Crystal record: Cs2Au2TeSe (C2/m)

This crystal was derived from CsAuS (Cmcm) by replacing S by Te, then making a 2 + 2 superlattice of Te and Se (001) planes.

Method
Structure relaxed by HSE06 in the program VASP. Also run on that structure: mTASK (VASP). Relaxed separately: r2SCAN (VASP) and the machine-learned potential PET-OMAD-S.

Computing times, on virtual CPUs of a shared AMD EPYC server
Method | k-points | One run
HSE06 (VASP) | 3×3×1 | 6.4 min on 8 CPUs
r2SCAN (VASP) | 4×4×2 | 3.6 min on 4 CPUs
mTASK (VASP) | 4×4×2 | 5.1 min on 2 CPUs
DD-RSH-CAM (VASP) | 3×3×1 | 3.1 min on 12 CPUs
PET-OMAD-S | n/a | under 1 s on 1 CPU
One run is the wall time to compute the 12-atom cell from scratch, at fixed geometry with those k-points, plus any analysis of its bands, orbitals and charges, which differs between methods. One run of DD-RSH-CAM (VASP) leaves out the run for its permittivity. Semilocal runs correct the energies, forces and stresses of HSE06 (VASP) for a coarse k-mesh, and a single run's time leaves them out.

A machine-learned potential finds that this structure, once disturbed, distorts and gains at least 8 meV per atom. Spin-orbit coupling is left out of the properties listed below, though the crystal holds Te. mTASK is a more strongly nonlocal form of the meta-GGA TASK, made for the gaps of low-dimensional materials. The HSE06 k-mesh is coarse, which can put its gap about 0.05 eV off.

Structure
data_Cs2Au2TeSe
_symmetry_space_group_name_H-M 'C2/m'
_symmetry_Int_Tables_number 12
_cell_length_a 8.845
_cell_length_b 7.552
_cell_length_c 14.965
_cell_angle_alpha 90
_cell_angle_beta 90.18
_cell_angle_gamma 90
loop_
_atom_site_label
_atom_site_fract_x
_atom_site_fract_y
_atom_site_fract_z
Se1 0.1911 0 0.3834
Te1 0.8118 0 0.1326
Cs1 0.3651 0 0.6192
Cs2 0.357 0 0.1303
Au1 0.0065 0 0.2622
Au2 0 0 0
Au3 0 0 0.5

Properties
Band gap (eV): HSE06 gives 2.55, r2SCAN gives 2.06, mTASK gives 3.13
Formation energy (eV/atom): HSE06 gives −0.830, r2SCAN gives −0.853, PET-OMAD-S gives −0.645
Volume per atom (Å³): HSE06 gives 41.65, r2SCAN gives 40.14, PET-OMAD-S gives 38.30
Harmonic-mean electron mass (m_e): HSE06 gives 0.398, mTASK gives 0.706
Harmonic-mean hole mass (m_e): HSE06 gives 0.76, r2SCAN gives 0.75, mTASK gives 0.99

In HSE06 the gap is indirect.

Stability
At 0 K, PET-OMAD-S finds a vibration that is very soft or unstable.